Computed properties of CdZnAl3GaO8 (P-1)

This crystal was modelled from CdZnGa4O8 (C2/m; itself made from CdIn2O4 by substitution) by replacing 75% of the Ga by Al in an ordered pattern.

How was it computed?
PBE: plane-wave DFT (VASP), gave the structure
HSE06@PBE: hybrid DFT (GPAW), at the PBE geometry
MACE-MPA-0: machine-learned potential, relaxed for itself

Computing times, on virtual CPUs of a shared server
Method | k-points | One run
PBE (VASP) | 5×5×5 | not given
HSE06@PBE (GPAW) | 3×3×3 | 5.5 min on 6 CPUs
MACE-MPA-0 | n/a | under 1 s on 1 CPU
One run is the wall time to compute the 14-atom cell from scratch, at fixed geometry with those k-points, plus any analysis of its bands, orbitals and charges, which differs between methods.

What does the calculation predict?
Property | Method and value
Band gap (eV) | PBE gives 1.93, HSE06@PBE gives 3.56
Formation energy (eV/atom) | PBE gives −2.164, MACE-MPA-0 gives −2.316
Volume per atom (Å³) | PBE gives 10.61, MACE-MPA-0 gives 10.61
Bulk modulus (GPa) | MACE-MPA-0 gives 183
Harmonic-mean electron mass (m_e) | PBE gives 0.280
Harmonic-mean hole mass (m_e) | PBE gives 1.31

In PBE the gap is direct; the valence edge is mainly O p.

What is known of its stability?
At 0 K, MACE-MPA-0 finds no imaginary vibration at the zone centre. Its PBE energy of mixing from CdZnGa4O8 and CdZnAl4O8 in the C2/m structure is +9 meV/atom.

Where are the atoms?
The crystal is triclinic, P-1 (No. 2), with a = 5.851 Å, b = 5.884 Å, c = 5.941 Å, α = 61.3°, β = 61.3°, γ = 61.0°. Its sites are O 2i (0.245, 0.251, 0.266), 2i (0.718, 0.254, 0.274), 2i (0.282, 0.723, 0.245), 2i (0.283, 0.243, 0.714); Zn 1d (1/2, 0, 0); Al 2i (0.144, 0.613, 0.610), 1f (1/2, 0, 1/2); Ga 1e (1/2, 1/2, 0); Cd 1a (0, 0, 0).